Tetragonal AgAuAl2Se4 from first principles

AgAuAl2Se4 was derived from AgAuGa2Se4 (I-4) by replacing Ga by Al.

Structure relaxed by r2SCAN in our DFT code. Relaxed separately: the hybrid HSE06 (our DFT code) and PBEsol (our DFT code).

Computing times, on virtual CPUs of a shared AMD EPYC server
Method | k-points | One run
r2SCAN (our DFT code) | 6×6×6 | 2.2 min on 1 CPU
r2SCAN (GPAW) | 6×6×6 | not given
PBEsol (our DFT code) | 6×6×6 | 62 s on 1 CPU
r2SCAN+D3(BJ) (our DFT code) | 6×6×6 | 68 s on 1 CPU
SCAN+rVV10 (VASP) | 6×6×6 | not given
HISS (our DFT code) | 3×3×3 | 95 s on 1 CPU
HSE06 (our DFT code) | 3×3×3 | 85 s on 1 CPU
One run is the wall time to compute the 8-atom cell from scratch, at fixed geometry with those k-points, plus any analysis of its bands, orbitals and charges, which differs between methods. Semilocal runs correct the energies, forces and stresses of HISS (our DFT code) and HSE06 (our DFT code) for a coarse k-mesh, and a single run's time leaves them out.

A machine-learned potential finds that this structure, once disturbed, distorts and gains at least 15 meV per atom. The HSE06 k-mesh is coarse, which can put its gap about 0.1 eV off.

Band gap (eV): r2SCAN gives 1.15, HSE06 gives 1.68, PBEsol gives 0.54
Formation energy (eV/atom): r2SCAN gives −0.653, HSE06 gives −0.683, PBEsol gives −0.503
Volume per atom (Å³): r2SCAN gives 24.40, HSE06 gives 24.52, PBEsol gives 23.92
Harmonic-mean electron mass (m_e): r2SCAN gives 0.133, HSE06 gives 0.142, PBEsol gives 0.082
Harmonic-mean hole mass (m_e): r2SCAN gives 0.42, HSE06 gives 0.45, PBEsol gives 0.22
Highest TO phonon at Γ (cm⁻¹): PBEsol gives 347

In r2SCAN the gap is direct; the valence edge is mainly Se p and Au d; the conduction edge is mainly Se s, Au s and Al s. The hybrid HISS in our DFT code disagrees on the band gap, giving 2.19 eV.

At 0 K, PBEsol finds a vibration that is very soft or unstable.

data_AgAuAl2Se4
_symmetry_space_group_name_H-M 'I-4'
_symmetry_Int_Tables_number 82
_cell_length_a 5.946
_cell_length_b 5.946
_cell_length_c 11.043
_cell_angle_alpha 90
_cell_angle_beta 90
_cell_angle_gamma 90
loop_
_atom_site_label
_atom_site_fract_x
_atom_site_fract_y
_atom_site_fract_z
Al1 0 0 0.5
Al2 0 0.5 0.25
Se1 0.2158 0.2486 0.3743
Ag1 0 0 0
Au1 0.5 0 0.25